Computed properties of Na4PtPdF12 (R-3m)

This crystal was modelled from Cs4PtPdF12 (R-3m; itself made from Cs2PdF6 by substitution) by replacing Cs by Na.

Method
VASP relaxed the cell in PBE, with PBE PAW potentials (F, Na_pv, Pd, Pt), a 520 eV cutoff, Gaussian smearing of 0.02 eV. That geometry also served for the hybrid PBE0@PBE (GPAW).

Computing times, on virtual CPUs of a shared server
Method | k-points | One run
PBE (VASP) | 5×5×5 | not given
SCAN (VASP) | 5×5×5 | not given
PBE0@PBE (GPAW) | 3×3×3 | 9.4 min on 6 CPUs
One run is the wall time to compute the 18-atom cell from scratch, at fixed geometry with those k-points, plus any analysis of its bands, orbitals and charges, which differs between methods.

A machine-learned potential finds that this structure, once disturbed, distorts and gains at least 79 meV per atom. The PBE0@PBE k-mesh misses a band edge, which was reached by a step of 0.12 eV along the PBE bands. Spin-orbit coupling is left out of the properties listed below, though the crystal holds Pt.

Structure
The crystal is trigonal (R-3m). Its primitive cell in extended XYZ format, in Å:
18
Lattice="5.5733 0 0 -2.7867 -4.8267 0 0 3.2178 -9.5962" pbc="T T T"
F -1.453 -0.839 -8.431
F 1.453 -0.839 -8.431
F 4.122 0.838 -6.013
F 0 -1.676 -6.013
F 0 1.678 -8.431
F 1.451 0.838 -6.013
F 1.335 -2.447 -3.584
F -1.335 -2.447 -3.584
F 1.334 -0.77 -1.165
F 2.787 -3.287 -1.165
F 2.787 0.067 -3.584
F 4.24 -0.77 -1.165
Pd 0 0 0
Na 2.787 1.609 -8.15
Na 2.787 -1.609 -6.324
Na 0 0 -3.272
Na 0 -3.218 -1.446
Pt 2.787 1.609 -4.798

Stability
At 0 K, the machine-learned potential PET-MAD-S 1.6 finds it unstable, with imaginary vibration at the zone centre (down to 117i cm⁻¹).

Properties
Property | PBE | PBE0@PBE
Band gap (eV) | 1.56 | 4.47
Formation energy (eV/atom) | −1.986 | n/a
Volume per atom (Å³) | 14.34 | n/a
Harmonic-mean electron mass (m_e) | 2.629 | n/a

In PBE the gap is direct; the valence edge is mainly Pt d and F p; the conduction edge is mainly Pd d and F p. The machine-learned potential PET-MAD-S 1.6 disagrees on the volume per atom, giving 13.21 Å³. Local-orbital PBE in the program CP2K has no result, as its relaxation didn't settle in 14 steps.